Relaxed structures: TiZnGa

The amount of Cd in TiZnGa was varied, by putting it in place of one Zn atom in cells of 36, 18 and 12 atoms. In each cell the atoms and the lattice relaxed.

TiZnGa (P63/mmc), relaxed in SCAN+rVV10 (VASP):
{"group": "P6_3/mmc", "cell": {"a": 4.169, "c": 5.89}, "sites": [["Ga", "2d", "1/3", "2/3", 0.75], ["Ti", "2a", 0, 0, 0], ["Zn", "2c", "1/3", "2/3", 0.25]]}

TiZnGa (P63/mmc), relaxed in LDA (SIESTA):
{"group": "P6_3/mmc", "cell": {"a": 4.163, "c": 5.751}, "sites": [["Ga", "2d", "1/3", "2/3", 0.75], ["Ti", "2a", 0, 0, 0], ["Zn", "2c", "1/3", "2/3", 0.25]]}

Cd substituting for Zn in TiZnGa (P63/mmc), 8.33% Cd, relaxed in r2SCAN (VASP):
{"group": "P-62m", "cell": {"a": 7.313, "c": 11.878}, "sites": [["Cd", "1b", 0, 0, 0.5], ["Ga", "2e", 0, 0, 0.2464], ["Ga", "3f", 0, 0.6666, 0], ["Ga", "3g", 0, 0.6562, 0.5], ["Ga", "4h", "1/3", "2/3", 0.2479], ["Ti", "6i", 0, 0.3337, 0.1249], ["Ti", "6i", 0, 0.339, 0.3722], ["Zn", "1a", 0, 0, 0], ["Zn", "2c", "1/3", "2/3", 0], ["Zn", "2d", "1/3", "2/3", 0.5], ["Zn", "6i", 0, 0.6676, 0.2496]]}

Cd substituting for Zn in TiZnGa (P63/mmc), 8.33% Cd, relaxed in PBEsol (VASP):
{"group": "P-62m", "cell": {"a": 7.279, "c": 11.772}, "sites": [["Cd", "1b", 0, 0, 0.5], ["Ga", "2e", 0, 0, 0.2465], ["Ga", "3f", 0, 0.6666, 0], ["Ga", "3g", 0, 0.6563, 0.5], ["Ga", "4h", "1/3", "2/3", 0.2479], ["Ti", "6i", 0, 0.3335, 0.1249], ["Ti", "6i", 0, 0.3387, 0.3723], ["Zn", "1a", 0, 0, 0], ["Zn", "2c", "1/3", "2/3", 0], ["Zn", "2d", "1/3", "2/3", 0.5], ["Zn", "6i", 0, 0.6674, 0.2497]]}

Cd substituting for Zn in TiZnGa (P63/mmc), 16.7% Cd, relaxed in r2SCAN (VASP):
{"group": "R32", "cell": {"a": 7.365, "c": 17.802}, "sites": [["Cd", "3b", 0, 0, 0.5], ["Ga", "3a", 0, 0, 0], ["Ga", "6c", 0, 0, 0.3323], ["Ga", "9e", 0, 0.3438, 0.5], ["Ti", "18f", 0.0008, 0.6616, 0.5851], ["Zn", "6c", 0, 0, 0.1666], ["Zn", "9d", 0, 0.3345, 0]]}

Cd substituting for Zn in TiZnGa (P63/mmc), 16.7% Cd, relaxed in PBEsol (VASP):
{"group": "R32", "cell": {"a": 7.328, "c": 17.649}, "sites": [["Cd", "3b", 0, 0, 0.5], ["Ga", "3a", 0, 0, 0], ["Ga", "6c", 0, 0, 0.3323], ["Ga", "9e", 0, 0.3436, 0.5], ["Ti", "18f", 0.0005, 0.6616, 0.585], ["Zn", "6c", 0, 0, 0.1665], ["Zn", "9d", 0, 0.3342, 0]]}

Cd substituting for Zn in TiZnGa (P63/mmc), 25% Cd, relaxed in r2SCAN (VASP):
12
Lattice="4.2774 0 0 -2.1387 3.7043 0 0 0 11.9018" pbc="T T T"
Ga 2.139 1.235 1.488
Cd 0 2.47 1.488
Ti 0 0 3.073
Zn 2.139 1.235 4.485
Ga 0 2.47 4.544
Ti 0 0 5.953
Ga 2.139 1.235 7.439
Zn 0 2.47 7.439
Ti 0 0 8.924
Ga 0 2.47 10.333
Zn 2.139 1.235 10.392
Ti 0 0 11.804

Cd substituting for Zn in TiZnGa (P63/mmc), 25% Cd, relaxed in PBEsol (VASP):
12
Lattice="4.2552 0 0 -2.1276 3.6851 0 0 0 11.7955" pbc="T T T"
Ga 2.128 1.228 1.474
Cd 0 2.457 1.474
Ti 0 0 3.041
Zn 2.128 1.228 4.437
Ga 0 2.457 4.505
Ti 0 0 5.899
Ga 2.128 1.228 7.372
Zn 0 2.457 7.372
Ti 0 0 8.845
Ga 0 2.457 10.24
Zn 2.128 1.228 10.307
Ti 0 0 11.703

Cd substituting for Zn in TiZnGa (P63/mmc), 25% Cd, relaxed in SCAN+rVV10 (VASP):
12
Lattice="4.2383 0 0 -2.1191 3.6704 0 0 0 11.8274" pbc="T T T"
Ga 2.119 1.223 1.478
Cd 0 2.447 1.478
Ti 0 0 3.04
Zn 2.119 1.223 4.455
Ga 0 2.447 4.507
Ti 0 0 5.918
Ga 2.119 1.223 7.392
Zn 0 2.447 7.392
Ti 0 0 8.866
Zn 2.119 1.223 10.329
Ga 0 2.447 10.277
Ti 0 0 11.744

Cd substituting for Zn in TiZnGa (P63/mmc), 25% Cd, relaxed in LDA (SIESTA):
12
Lattice="4.2277 0 0 -2.1138 3.6613 0 0 0 11.6088" pbc="T T T"
Ga 2.114 1.22 1.451
Cd 0 2.441 1.451
Ti 0 0 2.991
Zn 2.114 1.22 4.373
Ga 0 2.441 4.443
Ti 0 0 5.808
Ga 2.114 1.22 7.255
Zn 0 2.441 7.255
Ti 0 0 8.703
Zn 2.114 1.22 10.138
Ga 0 2.441 10.068
Ti 0 0 11.52
